Monoclinic CuAuAg3 from first principles

This crystal was built from Au2Ag3 (Immm) by replacing 50% of the Au by Cu in an ordered pattern.

Method
VASP relaxed the cell in r2SCAN, with PBE PAW potentials (Cu, Ag, Au), a 500 eV cutoff, Gaussian smearing of 0.1 eV. A copy was also relaxed with PBEsol (VASP) and the machine-learned potential MACE-MPA-0.

Computing times, on virtual CPUs of a shared Intel Xeon server
Method | k-points | One run
r2SCAN (VASP) | 7×7×7 | not given
r2SCAN (GPAW) | 7×7×7 | 15 min on 8 CPUs
PBEsol (VASP) | 7×7×7 | not given
MACE-MPA-0 | n/a | under 1 s on 1 CPU
One run is the wall time to compute the 10-atom cell from scratch, at fixed geometry with those k-points, plus any analysis of its bands, orbitals and charges, which differs between methods.

The density of states is a broadened average over interpolated bands, and can be 20% or more from the value at the Fermi level itself. A review of the runs doubts the density of states, as the k-mesh, or the interpolation on it, may be too coarse.

Structure
The crystal is monoclinic (C2/c). Its primitive cell in POSCAR format:
CuAuAg3
1.0
4.0801 2.8209 0
4.0835 -2.8258 0
-2.04 -1.4104 -7.0603
Ag Au Cu
6 2 2
Direct
0.0012 0 0.0023
0.4988 0.5 0.9977
0.6972 0.5 0.3944
0.2013 0 0.4027
0.8028 0 0.6056
0.2987 0.5 0.5973
0.9032 0.5 0.8064
0.5968 0 0.1936
0.4017 0 0.8034
0.0983 0.5 0.1966

Stability
At 0 K, MACE-MPA-0 finds no imaginary vibration in a supercell of 80 atoms.

Properties
Method | Formation energy (eV/atom) | Volume per atom (Å³) | Bulk modulus (GPa) | Density of states within 0.4 eV of E_F (states/eV per atom)
r2SCAN | 0.014 | 16.27 | n/a | 0.26
PBEsol | 0.014 | 15.72 | n/a | 0.27
MACE-MPA-0 | 0.022 | 16.92 | 97 | n/a

It has no band gap in r2SCAN. The force field EAM disagrees on the bulk modulus, giving 124 GPa.